Relaxed structures: TaVO5

In TaVO5, one Ta atom in 4 was replaced by Zr, Mo or Sn. All runs used one cell of 28 atoms, in which the atoms and the lattice relaxed.

TaVO5 (Pnma), relaxed in PBEsol (VASP):
{"group": "Pnma", "cell": {"a": 11.914, "b": 5.557, "c": 6.987}, "sites": [["O", "4b", 0, 0, 0.5], ["O", "4c", 0.0757, 0.75, 0.8244], ["O", "4c", 0.2051, 0.25, 0.4711], ["O", "8d", 0.1241, 0.5002, 0.1591], ["Ta", "4c", 0.059, 0.25, 0.3422], ["V", "4c", 0.1542, 0.75, 0.0303]]}

Zr substituting for Ta in TaVO5 (Pnma), 1 in 4, spin-polarized, relaxed in PBEsol (VASP):
28
Lattice="0 5.5971 0 0.0311 0 7.0508 12.0066 0 0.0532" pbc="T T T"
O 8.556 1.399 0.121
V 1.822 4.198 0.21
O 1.432 2.804 1.11
O 1.432 5.592 1.11
Zr 6.77 1.399 1.168
O 11.072 1.399 1.328
Ta 0.698 1.399 2.389
O 5.09 1.399 2.407
O 7.612 2.843 2.435
O 7.612 5.552 2.435
O 2.443 1.399 3.277
V 7.912 4.198 3.386
O 0.019 2.803 3.513
O 0.019 5.592 3.513
V 4.104 1.399 3.773
O 9.572 4.198 3.899
O 4.438 0.014 4.709
O 4.438 2.784 4.709
O 6.837 4.198 4.728
Ta 11.346 4.198 4.708
O 0.986 4.198 5.782
Ta 5.266 4.198 5.935
O 10.666 0.005 5.989
O 10.666 2.793 5.989
V 10.251 1.399 6.879
O 3.524 4.198 6.895
O 5.984 2.832 7.028
O 5.984 5.563 7.028

Mo substituting for Ta in TaVO5 (Pnma), 1 in 4, spin-polarized, relaxed in PBEsol (VASP):
28
Lattice="0 5.5289 0.0001 -0.0095 0.0002 6.9543 11.8915 0 -0.0162" pbc="T T T"
O 5.952 0.037 0.03
O 5.952 2.74 0.03
V 1.831 4.151 0.219
O 8.328 1.389 0.261
O 1.473 0.003 1.129
Mo 6.624 1.388 1.115
O 1.476 2.765 1.124
O 10.975 1.387 1.214
O 5.052 1.388 2.23
O 7.339 2.779 2.337
O 7.34 5.527 2.337
Ta 0.696 1.387 2.4
O 2.433 1.388 3.307
V 7.749 4.153 3.255
O 11.87 0.011 3.487
O 11.873 2.769 3.482
O 9.441 4.152 3.606
V 4.117 1.389 3.684
O 4.503 0.016 4.598
O 4.502 2.763 4.597
Ta 11.144 4.151 4.573
O 6.866 4.153 4.734
O 10.336 0 5.844
O 10.339 2.768 5.839
O 0.861 4.152 5.755
Ta 5.245 4.153 5.862
V 9.999 1.386 6.758
O 3.501 4.153 6.763

Sn substituting for Ta in TaVO5 (Pnma), 1 in 4, spin-polarized, relaxed in PBEsol (VASP):
28
Lattice="0 5.5765 0 0.0173 0 7.0164 11.9709 0 0.0295" pbc="T T T"
O 8.489 1.394 0.111
V 1.829 4.182 0.202
O 1.444 2.791 1.11
O 1.444 5.574 1.11
Sn 6.74 1.394 1.174
O 11.032 1.394 1.296
O 5.045 1.394 2.332
Ta 0.704 1.394 2.386
O 7.55 2.805 2.406
O 7.55 5.559 2.406
O 2.432 1.394 3.3
V 7.863 4.182 3.323
O 11.978 2.793 3.53
O 11.978 5.572 3.53
V 4.113 1.394 3.736
O 9.53 4.182 3.807
O 4.471 0.016 4.67
O 4.471 2.773 4.67
O 6.848 4.182 4.698
Ta 11.277 4.182 4.666
O 0.959 4.182 5.757
O 10.585 0.004 5.936
O 10.585 2.784 5.936
Ta 5.279 4.182 5.924
V 10.166 1.394 6.838
O 3.51 4.182 6.835
O 5.974 2.814 7
O 5.974 5.551 7
